Crystal record: Ni3CuSn2 (P-6m2)

This crystal was modelled from Ni3CuIn2 (P-6m2; itself made from Ni2In by substitution) by replacing In by Sn.

Structure relaxed by PBE in our DFT code. Relaxed separately: the machine-learned potential MACE-MPA-0, r2SCAN (our DFT code) and AM05 (VASP).

Computing times, on virtual CPUs of a shared Intel Xeon (Granite Rapids) server
Method | k-points | One run
PBE (our DFT code) | 11×11×8 | 96 s on 1 CPU
AM05 (VASP) | 11×11×8 | not given
r2SCAN (our DFT code) | 11×11×8 | 2.7 min on 1 CPU
MACE-MPA-0 | n/a | under 1 s on 1 CPU
One run is the wall time to compute the 6-atom cell from scratch, at fixed geometry with those k-points, plus any analysis of its bands, orbitals and charges, which differs between methods.

The density of states is a broadened average over interpolated bands, and can be 20% or more from the value at the Fermi level itself. The properties listed below are for a state with no moment on Ni.

The crystal is hexagonal (P-6m2). Its primitive cell in POSCAR format:
Ni3CuSn2
1.0
4.3235 0 0
-2.1617 3.7442 0
0 0 5.3616
Ni Cu Sn
3 1 2
Direct
0.6667 0.3333 0.2491
0.6667 0.3333 0.7509
0.3333 0.6667 0.5
0 0 0
0.3333 0.6667 0
0 0 0.5

Method | Formation energy (eV/atom) | Volume per atom (Å³) | Bulk modulus (GPa) | Density of states at E_F (states/eV per atom)
PBE | −0.053 | 14.47 | n/a | 0.48
MACE-MPA-0 | −0.075 | 14.38 | 130 | n/a
r2SCAN | −0.010 | 13.94 | n/a | 0.43
AM05 | −0.134 | 13.72 | n/a | 0.44

It has no band gap in PBE, and the states at the Fermi level are mainly Ni d.

At 0 K, MACE-MPA-0 finds a vibration that is very soft or unstable.